Relaxed structures: Pb2ZrTiO6

The amount of N in Pb2ZrTiO6 was varied, by putting it in place of one O atom (next to 1 Ti) in cells of 40, 20 and 10 atoms. In each cell the atoms and the lattice relaxed.

N substituting for O (next to 1 Ti) in Pb2ZrTiO6 (P4mm), 4.17% N, spin-polarized, relaxed in PBEsol (VASP):
{"group": "I4mm", "cell": {"a": 11.255, "c": 8.547}, "sites": [["N", "2a", 0, 0, 0.06], ["O", "2a", 0, 0, 0.5605], ["O", "4b", 0, 0.5, 0.0664], ["O", "8c", 0.1212, 0.1212, 0.8084], ["O", "8c", 0.1212, 0.1212, 0.3206], ["O", "8c", 0.2456, 0.2456, 0.0452], ["O", "16e", 0.1208, 0.379, 0.3177], ["Pb", "8d", 0, 0.2416, 0.9976], ["Pb", "8d", 0, 0.2537, 0.4988], ["Ti", "2a", 0, 0, 0.2796], ["Ti", "2a", 0, 0, 0.7662], ["Ti", "4b", 0, 0.5, 0.2723], ["Zr", "8c", 0.2495, 0.2495, 0.2776]]}

N substituting for O (next to 1 Ti) in Pb2ZrTiO6 (P4mm), 8.33% N, spin-polarized, relaxed in PBEsol (VASP):
{"group": "I4mm", "cell": {"a": 7.967, "c": 8.528}, "sites": [["N", "2a", 0, 0, 0.9397], ["O", "2a", 0, 0, 0.4369], ["O", "4b", 0, 0.5, 0.4553], ["O", "8d", 0, 0.2422, 0.1872], ["O", "8d", 0, 0.2426, 0.6819], ["Pb", "8c", 0.244, 0.244, 0.001], ["Ti", "2a", 0, 0, 0.23], ["Ti", "2a", 0, 0, 0.7194], ["Zr", "4b", 0, 0.5, 0.222]]}

N substituting for O (next to 1 Ti) in Pb2ZrTiO6 (P4mm), 16.7% N, spin-polarized, relaxed in PBEsol (VASP):
10
Lattice="0 0 4.2671 5.6197 0 0 0 5.6197 0" pbc="T T T"
Pb 2.81 0 0.024
Pb 0 2.81 0.024
O 2.81 2.81 0.383
N 0 0 0.467
Ti 0 0 2.374
Zr 2.81 2.81 2.383
O 1.363 1.363 2.681
O 4.257 1.363 2.681
O 1.363 4.257 2.681
O 4.257 4.257 2.681
